Computed properties of Fe3Pt4Ni2 (C2/m)

The starting structure is a calculated one from the Alexandria database (agm005629965).

How was it computed?
We optimised the atoms and lattice with plane-wave r2SCAN in VASP, keeping the symmetry. We then ran OFR2 (VASP) on the result. For comparison we relaxed it with PBEsol (VASP) and the machine-learned potential SevenNet-0.

Computing times, on virtual CPUs of a shared AMD EPYC server
Method | k-points | One run
r2SCAN (VASP) | 9×9×4 | not given
PBEsol (VASP) | 9×9×4 | not given
OFR2 (VASP) | 9×9×4 | not given
SevenNet-0 | n/a | under 1 s on 1 CPU
PBEsol+DMFT (w2dynamics) | 10×10×4 | 16 min on 16 CPUs
One run is the wall time to compute the 9-atom cell from scratch, at fixed geometry with those k-points, plus any analysis of its bands, orbitals and charges, which differs between methods. DMFT's k-points and times are for primitive cells, which can have fewer atoms, and one run covers its bands and all the iterations of its loop.

r2SCAN tends to overstate a metal's moments. OFR2 is an orbital-free form of r2SCAN, made for metals, which takes the density's Laplacian in place of the kinetic energy density. The density of states is a broadened average over interpolated bands, and can be 20% or more from the value at the Fermi level itself. The spins were started parallel, and another order may lie lower.

Where are the atoms?
The crystal is monoclinic (C2/m). Its primitive cell in POSCAR format:
Fe3Pt4Ni2
1.0
4.1438 -1.9147 -0.0113
4.1438 1.9147 -0.0113
-2.3328 0 7.6081
Fe Ni Pt
3 2 4
Direct
0 0 0
0.3355 0.3355 0.4399
0.6645 0.6645 0.5601
0.3225 0.3225 0.7671
0.6775 0.6775 0.2329
0.0137 0.0137 0.335
0.9863 0.9863 0.665
0.3353 0.3353 0.1108
0.6647 0.6647 0.8892

What is known of its stability?
At 0 K, SevenNet-0 finds no imaginary vibration in a supercell of 36 atoms.

What does the calculation predict?
Formation energy (eV/atom): r2SCAN gives −0.270, PBEsol gives −0.168, SevenNet-0 gives −0.154
Spin moment per atom (μB): r2SCAN gives 1.39, PBEsol gives 1.23, OFR2 gives 1.32
Volume per atom (Å³): r2SCAN gives 13.40, PBEsol gives 12.96, SevenNet-0 gives 13.33
Bulk modulus (GPa): SevenNet-0 gives 197
Density of states within 0.4 eV of E_F (states/eV per atom): r2SCAN gives 0.66, PBEsol gives 0.98, OFR2 gives 0.83

It has no band gap in r2SCAN, and the states at the Fermi level are mainly Ni d, Fe d and Pt d. Dynamical mean-field theory (PBEsol+DMFT in w2dynamics; U = 6.6 eV and J = 0.82 eV on Fe d; U = 8.5 eV and J = 0.93 eV on Ni d) describes the paramagnet at 600 K. Such results depend on U and J. The paramagnet is a bad metal, in which d electrons of Fe scatter too strongly to form quasiparticles, so it has no mass enhancement. It has unscreened d moments of up to 2.7 μB.